Relaxed structures: NiAu2CuSn2

Hydrostatic pressure was applied to NiAu2CuSn2. The atoms and the lattice relaxed at each pressure.

NiAu2CuSn2 (Immm), relaxed in rev-vdW-DF2 (VASP):
{"group": "Immm", "cell": {"a": 3.954, "b": 4.223, "c": 12.812}, "sites": [["Au", "4i", 0, 0, 0.135], ["Cu", "2b", 0, 0.5, 0.5], ["Ni", "2d", 0, 0.5, 0], ["Sn", "4i", 0, 0, 0.3506]]}

NiAu2CuSn2 (Immm), relaxed in vdW-DF (SIESTA):
{"group": "Immm", "cell": {"a": 4.079, "b": 4.342, "c": 13.164}, "sites": [["Au", "4i", 0, 0, 0.1315], ["Cu", "2b", 0, 0.5, 0.5], ["Ni", "2d", 0, 0.5, 0], ["Sn", "4i", 0, 0, 0.3492]]}

NiAu2CuSn2 (Immm), at 4 GPa, relaxed in r2SCAN (our DFT code):
{"group": "Immm", "cell": {"a": 3.9, "b": 4.147, "c": 12.655}, "sites": [["Au", "4i", 0, 0, 0.1363], ["Cu", "2b", 0, 0.5, 0.5], ["Ni", "2d", 0, 0.5, 0], ["Sn", "4i", 0, 0, 0.3516]]}

NiAu2CuSn2 (Immm), at 4 GPa, relaxed in PBEsol (our DFT code):
{"group": "Immm", "cell": {"a": 3.877, "b": 4.109, "c": 12.626}, "sites": [["Au", "4i", 0, 0, 0.1355], ["Cu", "2b", 0, 0.5, 0.5], ["Ni", "2d", 0, 0.5, 0], ["Sn", "4i", 0, 0, 0.3503]]}

NiAu2CuSn2 (Immm), at 4 GPa, relaxed in rev-vdW-DF2 (VASP):
{"group": "Immm", "cell": {"a": 3.9, "b": 4.158, "c": 12.741}, "sites": [["Au", "4i", 0, 0, 0.1362], ["Cu", "2b", 0, 0.5, 0.5], ["Ni", "2d", 0, 0.5, 0], ["Sn", "4i", 0, 0, 0.3504]]}

NiAu2CuSn2 (Immm), at 4 GPa, relaxed in HSE06 (our DFT code):
{"group": "Immm", "cell": {"a": 3.836, "b": 4.196, "c": 12.75}, "sites": [["Au", "4i", 0, 0, 0.1375], ["Cu", "2b", 0, 0.5, 0.5], ["Ni", "2d", 0, 0.5, 0], ["Sn", "4i", 0, 0, 0.3509]]}

NiAu2CuSn2 (Immm), at 4 GPa, relaxed in vdW-DF (SIESTA):
{"group": "Immm", "cell": {"a": 4.007, "b": 4.26, "c": 13.056}, "sites": [["Au", "4i", 0, 0, 0.1332], ["Cu", "2b", 0, 0.5, 0.5], ["Ni", "2d", 0, 0.5, 0], ["Sn", "4i", 0, 0, 0.3488]]}

NiAu2CuSn2 (Immm), at 8 GPa, relaxed in r2SCAN (our DFT code):
{"group": "Immm", "cell": {"a": 3.86, "b": 4.1, "c": 12.584}, "sites": [["Au", "4i", 0, 0, 0.1369], ["Cu", "2b", 0, 0.5, 0.5], ["Ni", "2d", 0, 0.5, 0], ["Sn", "4i", 0, 0, 0.3513]]}

NiAu2CuSn2 (Immm), at 8 GPa, relaxed in PBEsol (our DFT code):
{"group": "Immm", "cell": {"a": 3.839, "b": 4.066, "c": 12.554}, "sites": [["Au", "4i", 0, 0, 0.1362], ["Cu", "2b", 0, 0.5, 0.5], ["Ni", "2d", 0, 0.5, 0], ["Sn", "4i", 0, 0, 0.3501]]}

NiAu2CuSn2 (Immm), at 8 GPa, relaxed in rev-vdW-DF2 (VASP):
{"group": "Immm", "cell": {"a": 3.858, "b": 4.11, "c": 12.662}, "sites": [["Au", "4i", 0, 0, 0.1369], ["Cu", "2b", 0, 0.5, 0.5], ["Ni", "2d", 0, 0.5, 0], ["Sn", "4i", 0, 0, 0.3502]]}

NiAu2CuSn2 (Immm), at 8 GPa, relaxed in HSE06 (our DFT code):
{"group": "Immm", "cell": {"a": 3.799, "b": 4.146, "c": 12.668}, "sites": [["Au", "4i", 0, 0, 0.1379], ["Cu", "2b", 0, 0.5, 0.5], ["Ni", "2d", 0, 0.5, 0], ["Sn", "4i", 0, 0, 0.3507]]}

NiAu2CuSn2 (Immm), at 8 GPa, relaxed in vdW-DF (SIESTA):
{"group": "Immm", "cell": {"a": 3.939, "b": 4.212, "c": 12.97}, "sites": [["Au", "4i", 0, 0, 0.1346], ["Cu", "2b", 0, 0.5, 0.5], ["Ni", "2d", 0, 0.5, 0], ["Sn", "4i", 0, 0, 0.3486]]}

NiAu2CuSn2 (Immm), at 16 GPa, relaxed in r2SCAN (our DFT code):
{"group": "Immm", "cell": {"a": 3.798, "b": 4.026, "c": 12.452}, "sites": [["Au", "4i", 0, 0, 0.1377], ["Cu", "2b", 0, 0.5, 0.5], ["Ni", "2d", 0, 0.5, 0], ["Sn", "4i", 0, 0, 0.3508]]}

NiAu2CuSn2 (Immm), at 16 GPa, relaxed in PBEsol (our DFT code):
{"group": "Immm", "cell": {"a": 3.78, "b": 3.996, "c": 12.422}, "sites": [["Au", "4i", 0, 0, 0.137], ["Cu", "2b", 0, 0.5, 0.5], ["Ni", "2d", 0, 0.5, 0], ["Sn", "4i", 0, 0, 0.3498]]}

NiAu2CuSn2 (Immm), at 16 GPa, relaxed in rev-vdW-DF2 (VASP):
{"group": "Immm", "cell": {"a": 3.794, "b": 4.035, "c": 12.518}, "sites": [["Au", "4i", 0, 0, 0.1377], ["Cu", "2b", 0, 0.5, 0.5], ["Ni", "2d", 0, 0.5, 0], ["Sn", "4i", 0, 0, 0.3499]]}

NiAu2CuSn2 (Immm), at 16 GPa, relaxed in HSE06 (our DFT code):
{"group": "Immm", "cell": {"a": 3.747, "b": 4.061, "c": 12.518}, "sites": [["Au", "4i", 0, 0, 0.1385], ["Cu", "2b", 0, 0.5, 0.5], ["Ni", "2d", 0, 0.5, 0], ["Sn", "4i", 0, 0, 0.3503]]}

NiAu2CuSn2 (Immm), at 16 GPa, relaxed in vdW-DF (SIESTA):
{"group": "Immm", "cell": {"a": 3.863, "b": 4.121, "c": 12.791}, "sites": [["Au", "4i", 0, 0, 0.1359], ["Cu", "2b", 0, 0.5, 0.5], ["Ni", "2d", 0, 0.5, 0], ["Sn", "4i", 0, 0, 0.3486]]}
